Relaxed structures from a DFT study of Mo on Ga's site in GaP (F-43m)

They can include metastable forms, forms that only their symmetry keeps from distorting, and reference structures, such as a clean host or a free molecule. Many lattices were held, and may come from another functional.

A supercell with the defect (31 Ga, 1 Mo and 32 P atoms, charge +1, net moment 2 μB), relaxed in r2SCAN:
64
Lattice="0 10.9335 0 -10.9335 0 0 0 0 10.9335" pbc="T T T"
Ga -2.752 2.75 0.023
Ga -5.466 5.464 0
Ga 0 5.464 0
Ga -8.181 8.178 0.024
Ga -5.467 10.931 0
Mo 0 10.93 0
P -9.565 1.365 1.368
P -4.107 1.365 1.368
P -6.832 4.098 1.371
P -1.367 4.105 1.368
P -9.566 6.824 1.368
P -4.101 6.83 1.371
P -6.826 9.564 1.368
P -1.368 9.562 1.369
Ga -5.466 2.734 2.737
Ga -8.197 5.465 2.737
Ga -2.736 5.464 2.737
Ga -5.467 8.195 2.737
Ga -2.752 0.021 2.753
Ga -0.023 2.75 2.753
Ga -10.91 8.178 2.753
Ga -8.181 10.908 2.753
P -6.832 1.368 4.101
P -1.367 1.365 4.107
P -9.562 4.098 4.101
P -4.101 4.099 4.101
P -6.832 6.83 4.101
P -1.37 6.83 4.101
P -9.566 9.564 4.107
P -4.101 9.56 4.101
Ga -8.197 2.734 5.467
Ga -2.736 2.734 5.467
Ga -5.466 5.464 5.467
Ga 0 5.464 5.467
Ga -8.197 8.195 5.467
Ga -2.736 8.195 5.467
Ga -5.466 10.931 5.467
Ga 0 10.931 5.467
P -9.566 1.365 6.827
P -4.101 1.368 6.833
P -6.832 4.099 6.833
P -1.37 4.098 6.833
P -9.562 6.83 6.833
P -4.101 6.83 6.832
P -6.832 9.56 6.833
P -1.367 9.564 6.827
Ga -8.181 0.021 8.181
Ga -10.91 2.75 8.182
Ga -5.467 2.734 8.197
Ga -8.197 5.464 8.197
Ga -2.736 5.464 8.197
Ga -5.466 8.195 8.197
Ga -0.023 8.178 8.181
Ga -2.752 10.908 8.181
P -6.826 1.365 9.566
P -1.368 1.365 9.566
P -9.566 4.105 9.566
P -4.101 4.098 9.563
P -6.832 6.83 9.563
P -1.367 6.824 9.566
P -9.565 9.562 9.565
P -4.107 9.564 9.566
Ga -8.181 2.75 10.911
Ga -2.752 8.178 10.91

A supercell with the defect (107 Ga, 1 Mo and 108 P atoms, charge +1, net moment 2 μB), relaxed in r2SCAN:
216
Lattice="0 16.4002 0 -16.4002 0 0 0 0 16.4002" pbc="T T T"
Ga -10.923 0 0
Ga -5.477 0 0
Mo 0 0 0
Ga -8.2 2.736 0
Ga -2.754 2.754 0.025
Ga -5.47 5.47 0.004
Ga 0 5.477 0
Ga -13.665 8.2 0
Ga -8.2 8.2 0
Ga -2.736 8.2 0
Ga -10.931 10.931 0.004
Ga 0 10.923 0
Ga -13.646 13.646 0.025
Ga -8.2 13.665 0
P -15.033 1.367 1.367
P -9.564 1.367 1.367
P -4.111 1.368 1.368
P -12.299 4.102 1.37
P -6.835 4.101 1.367
P -1.368 4.111 1.368
P -15.033 6.836 1.367
P -9.567 6.833 1.367
P -4.101 6.835 1.367
P -12.299 9.565 1.367
P -6.833 9.567 1.367
P -1.367 9.564 1.367
P -15.032 12.29 1.368
P -9.565 12.299 1.367
P -4.102 12.299 1.37
P -12.29 15.032 1.368
P -6.836 15.033 1.367
P -1.367 15.033 1.367
Ga -8.2 0 2.736
Ga -10.928 2.733 2.733
Ga -5.475 2.74 2.74
Ga -13.667 5.472 2.733
Ga -8.201 5.469 2.735
Ga -2.74 5.475 2.74
Ga -10.932 8.199 2.735
Ga -5.469 8.201 2.735
Ga 0 8.2 2.736
Ga -13.66 10.925 2.74
Ga -8.199 10.932 2.735
Ga -2.733 10.928 2.733
Ga -10.925 13.66 2.74
Ga -5.472 13.667 2.733
Ga -2.754 0.025 2.754
Ga -0.025 2.754 2.754
Ga -16.375 13.646 2.754
Ga -13.646 16.375 2.754
P -12.299 1.37 4.102
P -6.835 1.367 4.101
P -1.368 1.368 4.111
P -15.03 4.102 4.102
P -9.567 4.1 4.1
P -4.102 4.102 4.102
P -12.3 6.833 4.1
P -6.834 6.834 4.101
P -1.367 6.835 4.101
P -15.033 9.565 4.101
P -9.566 9.566 4.101
P -4.1 9.567 4.1
P -12.299 12.299 4.102
P -6.833 12.3 4.1
P -1.37 12.299 4.102
P -15.032 15.032 4.111
P -9.565 15.033 4.101
P -4.102 15.03 4.102
Ga -5.47 0.004 5.47
Ga 0 0 5.477
Ga -13.667 2.733 5.472
Ga -8.201 2.735 5.469
Ga -2.74 2.74 5.475
Ga -10.933 5.467 5.467
Ga -5.469 5.469 5.469
Ga -0.004 5.47 5.47
Ga -13.665 8.199 5.469
Ga -8.2 8.2 5.468
Ga -2.735 8.201 5.469
Ga -16.396 10.931 5.47
Ga -10.931 10.931 5.469
Ga -5.468 10.933 5.467
Ga -13.66 13.66 5.475
Ga -8.199 13.665 5.469
Ga -2.733 13.667 5.472
Ga -10.931 16.396 5.47
P -15.033 1.367 6.836
P -9.567 1.367 6.833
P -4.101 1.367 6.835
P -12.3 4.1 6.833
P -6.834 4.101 6.834
P -1.367 4.101 6.835
P -15.033 6.833 6.833
P -9.567 6.833 6.833
P -4.101 6.834 6.834
P -12.3 9.566 6.834
P -6.833 9.567 6.833
P -1.367 9.567 6.833
P -15.033 12.299 6.835
P -9.566 12.3 6.834
P -4.1 12.3 6.833
P -12.299 15.033 6.835
P -6.833 15.033 6.833
P -1.367 15.033 6.836
Ga -13.665 0 8.2
Ga -8.2 0 8.2
Ga -2.736 0 8.2
Ga -10.932 2.735 8.199
Ga -5.469 2.735 8.201
Ga 0 2.736 8.2
Ga -13.665 5.469 8.199
Ga -8.2 5.468 8.2
Ga -2.735 5.469 8.201
Ga -10.932 8.2 8.2
Ga -5.468 8.2 8.2
Ga 0 8.2 8.2
Ga -13.665 10.932 8.201
Ga -8.2 10.932 8.2
Ga -2.735 10.932 8.199
Ga -10.932 13.665 8.201
Ga -5.469 13.665 8.199
Ga 0 13.665 8.2
P -12.299 1.367 9.565
P -6.833 1.367 9.567
P -1.367 1.367 9.564
P -15.033 4.101 9.565
P -9.566 4.101 9.566
P -4.1 4.1 9.567
P -12.3 6.834 9.566
P -6.833 6.833 9.567
P -1.367 6.833 9.567
P -15.033 9.567 9.567
P -9.567 9.567 9.567
P -4.101 9.566 9.566
P -12.3 12.3 9.567
P -6.834 12.3 9.566
P -1.367 12.299 9.565
P -15.033 15.033 9.564
P -9.567 15.033 9.567
P -4.101 15.033 9.565
Ga -10.931 0.004 10.931
Ga 0 0 10.923
Ga -13.66 2.74 10.925
Ga -8.199 2.735 10.932
Ga -2.733 2.733 10.928
Ga -16.396 5.47 10.931
Ga -10.931 5.469 10.931
Ga -5.468 5.467 10.933
Ga -13.665 8.201 10.932
Ga -8.2 8.2 10.932
Ga -2.735 8.199 10.932
Ga -10.933 10.933 10.933
Ga -5.469 10.931 10.931
Ga -0.004 10.931 10.931
Ga -13.667 13.667 10.928
Ga -8.201 13.665 10.932
Ga -2.74 13.66 10.925
Ga -5.47 16.396 10.931
P -15.032 1.368 12.29
P -9.565 1.367 12.299
P -4.102 1.37 12.299
P -12.299 4.102 12.299
P -6.833 4.1 12.3
P -1.37 4.102 12.299
P -15.033 6.835 12.299
P -9.566 6.834 12.3
P -4.1 6.833 12.3
P -12.3 9.567 12.3
P -6.834 9.566 12.3
P -1.367 9.565 12.299
P -15.03 12.299 12.299
P -9.567 12.3 12.3
P -4.102 12.299 12.299
P -12.299 15.03 12.299
P -6.835 15.033 12.299
P -1.368 15.032 12.29
Ga -13.646 0.025 13.646
Ga -16.375 2.754 13.646
Ga -0.025 13.646 13.646
Ga -2.754 16.375 13.646
Ga -8.2 0 13.665
Ga -10.925 2.74 13.66
Ga -5.472 2.733 13.667
Ga -13.66 5.475 13.66
Ga -8.199 5.469 13.665
Ga -2.733 5.472 13.667
Ga -10.932 8.201 13.665
Ga -5.469 8.199 13.665
Ga 0 8.2 13.665
Ga -13.667 10.928 13.667
Ga -8.201 10.932 13.665
Ga -2.74 10.925 13.66
Ga -10.928 13.667 13.667
Ga -5.475 13.66 13.66
P -12.29 1.368 15.032
P -6.836 1.367 15.033
P -1.367 1.367 15.033
P -15.032 4.111 15.032
P -9.565 4.101 15.033
P -4.102 4.102 15.03
P -12.299 6.835 15.033
P -6.833 6.833 15.033
P -1.367 6.836 15.033
P -15.033 9.564 15.033
P -9.567 9.567 15.033
P -4.101 9.565 15.033
P -12.299 12.299 15.03
P -6.835 12.299 15.033
P -1.368 12.29 15.032
P -15.033 15.033 15.033
P -9.564 15.033 15.033
P -4.111 15.032 15.032
Ga -13.646 2.754 16.375
Ga -10.931 5.47 16.396
Ga -5.47 10.931 16.396
Ga -2.754 13.646 16.375

A supercell with the defect (31 Ga, 1 Mo and 32 P atoms, charge +1, net moment 2 μB), relaxed in HSE06 with r2SCAN's correction to the forces for the k-mesh:
64
Lattice="0 10.9251 0 -10.9251 0 0 0 0 10.9251" pbc="T T T"
Ga -5.463 0 0
Ga -2.75 2.749 0.025
Ga -5.463 5.462 0
Ga -0.001 5.462 0.001
Ga -8.175 8.174 0.025
Mo -0.001 10.923 0.001
P -9.557 1.368 1.367
P -4.104 1.367 1.366
P -6.827 4.098 1.368
P -1.366 4.105 1.366
P -9.558 6.822 1.366
P -4.097 6.828 1.369
P -6.82 9.559 1.366
P -1.369 9.556 1.369
Ga -5.463 2.734 2.735
Ga -8.191 5.462 2.735
Ga -2.735 5.462 2.735
Ga -5.463 8.19 2.735
Ga -2.751 0.023 2.751
Ga -0.025 2.75 2.75
Ga -10.902 8.174 2.751
Ga -8.176 10.9 2.751
P -6.827 1.37 4.097
P -1.366 1.367 4.104
P -9.555 4.098 4.097
P -4.098 4.098 4.098
P -6.827 6.828 4.098
P -1.369 6.828 4.097
P -9.558 9.559 4.104
P -4.097 9.557 4.097
Ga -5.463 0 5.463
Ga -0.001 0 5.463
Ga -8.191 2.734 5.463
Ga -2.735 2.734 5.463
Ga -5.463 5.462 5.463
Ga 0 5.462 5.463
Ga -8.191 8.19 5.463
Ga -2.735 8.19 5.463
P -9.558 1.367 6.821
P -4.097 1.37 6.827
P -6.827 4.098 6.827
P -1.368 4.098 6.827
P -9.555 6.828 6.827
P -4.098 6.828 6.827
P -6.827 9.557 6.827
P -1.366 9.559 6.82
Ga -8.175 0.024 8.175
Ga -5.463 2.734 8.191
Ga -10.901 2.75 8.175
Ga -8.191 5.462 8.191
Ga -2.735 5.462 8.191
Ga -5.463 8.19 8.191
Ga -0.025 8.174 8.175
Ga -2.751 10.9 8.176
P -6.821 1.367 9.558
P -1.366 1.368 9.557
P -9.558 4.105 9.558
P -4.097 4.098 9.555
P -6.827 6.828 9.555
P -1.366 6.822 9.558
P -9.556 9.558 9.556
P -4.104 9.559 9.558
Ga -8.175 2.75 10.901
Ga -2.751 8.174 10.902

A supercell with the defect (31 Ga, 1 Mo and 32 P atoms, charge +1, net moment 2 μB), relaxed in PBEsol with r2SCAN's correction to the forces for the k-mesh:
64
Lattice="0 10.9486 0 -10.9486 0 0 0 0 10.9486" pbc="T T T"
Ga -5.475 0 0
Ga -2.751 2.751 0.022
Ga -5.476 5.472 0.001
Ga 0 5.474 0
Ga -8.197 8.197 0.022
Mo -0.002 10.945 0.002
P -9.595 1.354 1.352
P -4.112 1.37 1.367
P -6.843 4.105 1.374
P -1.367 4.114 1.367
P -9.579 6.837 1.367
P -4.105 6.844 1.373
P -6.835 9.582 1.367
P -1.353 9.595 1.353
Ga -5.474 2.738 2.742
Ga -8.21 5.474 2.742
Ga -2.741 5.471 2.741
Ga -5.477 8.208 2.741
Ga -2.754 0.024 2.754
Ga -0.022 2.751 2.751
Ga -10.925 8.194 2.754
Ga -8.198 10.927 2.751
P -6.843 1.373 4.105
P -1.367 1.37 4.112
P -9.576 4.106 4.105
P -4.106 4.107 4.107
P -6.841 6.842 4.106
P -1.373 6.844 4.105
P -9.579 9.581 4.112
P -4.105 9.576 4.105
Ga -5.476 -0.001 5.476
Ga 0 0 5.475
Ga -8.209 2.74 5.476
Ga -2.742 2.738 5.474
Ga -5.475 5.474 5.475
Ga -0.001 5.472 5.476
Ga -8.211 8.207 5.474
Ga -2.741 8.208 5.477
P -9.579 1.37 6.835
P -4.105 1.373 6.843
P -6.841 4.108 6.841
P -1.374 4.105 6.843
P -9.576 6.844 6.843
P -4.106 6.842 6.841
P -6.843 9.575 6.843
P -1.367 9.582 6.835
Ga -8.197 0.022 8.197
Ga -5.476 2.74 8.209
Ga -10.927 2.751 8.198
Ga -8.209 5.473 8.209
Ga -2.742 5.474 8.21
Ga -5.474 8.207 8.211
Ga -0.022 8.197 8.197
Ga -2.751 10.927 8.198
P -6.835 1.37 9.579
P -1.351 1.354 9.595
P -9.579 4.114 9.579
P -4.105 4.106 9.576
P -6.843 6.844 9.576
P -1.368 6.837 9.579
P -9.594 9.596 9.594
P -4.112 9.581 9.579
Ga -8.198 2.751 10.927
Ga -2.754 8.195 10.925
